Crystal record: Mg12LuMn4Al12 (I-42m)

The starting structure is that of Mg16LuAl12 (I-43m), with the Mg on one of its sites replaced by Mn.

VASP relaxed the atoms and the lattice in PBE, with PBE PAW potentials (Mg, Al, Mn_pv, Lu_3), a 520 eV cutoff, Gaussian smearing of 0.1 eV and 4×4×4 k-points along the computed cell's own vectors. The spins are collinear and spin–orbit coupling is left out, so no moment has an orbital part. An atom's moment is the part within a sphere round it, so the atoms' moments needn't add up to the cell's. In a test, such moments on V to Ni lay typically 0.2 to 0.4 μB from measured ordered moments. In a test, a search of spin orders like the one below ended with antiparallel spins for three in four known antiferromagnets, and with parallel ones for seven in eight ferromagnets.

Computing times, on virtual CPUs of a shared Intel Xeon server
Method | k-points | Work | Runs | Total CPU time
PBE (VASP) | 4×4×4 | 1 cell of 29 atoms, relaxed | 7 | 4.3 h
A total includes any relaxation, mostly from another method's geometry, and further runs for band edges, spin states, other properties or references, whose cells and meshes can differ.

The relaxed crystal lies within 0.1 Å of the higher symmetry I-43m. In a test of crystals so near a higher symmetry, about one in twenty had stopped over 1 meV per atom short of its minimum. The PBE formation energy is against the pure elements, each relaxed by the same method, and has no fitted corrections. In a test on known compounds, such values lay typically 0.05 eV per atom from measured enthalpies, and over 0.18 in one case of ten. It doesn't show whether the crystal is stable against other compounds.

The crystal is tetragonal (I-42m). Its 29-atom cell in POSCAR format:
Mg12LuMn4Al12
1.0
-5.1298 5.1298 5.1373
5.1298 -5.1298 5.1373
5.1298 5.1298 -5.1373
Mg Al Mn Lu
12 12 4 1
Direct
0.5919 0.3072 0
0.3072 0.5919 0
0.4081 0.4081 0.7154
0.2829 0.6914 0.6914
0.6914 0.2829 0.6914
0 0.3086 0.5915
0.3086 0 0.5915
0.4085 0.7171 0.4085
0.7171 0.4085 0.4085
0.5915 0 0.3086
0 0.5915 0.3086
0.6928 0.6928 0.2846
0.8146 0.634 0
0.634 0.8146 0
0.1854 0.1854 0.8194
0.0002 0.6339 0.814
0.6339 0.0002 0.814
0.8138 0.9998 0.6338
0.9998 0.8138 0.6338
0.3661 0.1801 0.3662
0.1801 0.3661 0.3662
0.1862 0.8199 0.186
0.8199 0.1862 0.186
0.366 0.366 0.1806
0.9983 0.3315 0
0.3315 0.9983 0
0.6685 0.6685 0.6668
0.0017 0.0017 0.3332
0 0 0

Spin moments in μB, in the same order of atoms:
PBE: −0.01 −0.01 0.01 0.00 0.00 0.00 0.00 0.00 0.00 0.00 0.00 0.01 0.01 0.01 −0.01 0.00 0.00 0.00 0.00 0.00 0.00 0.00 0.00 −0.01 3.47 3.47 −3.47 −3.47 0.00

Net spin moment of the 29-atom cell: PBE gives 0.00 μB
Formation energy: PBE gives 0.011 eV/atom
Volume: PBE gives 18.65 Å³ per atom

In PBE the state given has antiparallel spins that cancel, and no gap or one of under 0.1 eV. Its spins started with sizes of 4 μB on Mn. The crystal was first relaxed from a start with parallel spins, and two other patterns of signs were then tried at that geometry. The lower lay 82 meV per atom of Mn below the first state, so it was relaxed in its turn and is the one given. The first had parallel spins, with a net moment of 14.24 μB for this cell. An order that wasn't tried may lie lower. The relaxation kept the symmetry of the atoms and their starting spins. Any distortions of under 0.02 Å were then averaged out. The crystal started in the space group I-43m and ended in I-42m. That change may belong to this one state at 0 K, and need not be seen in a sample.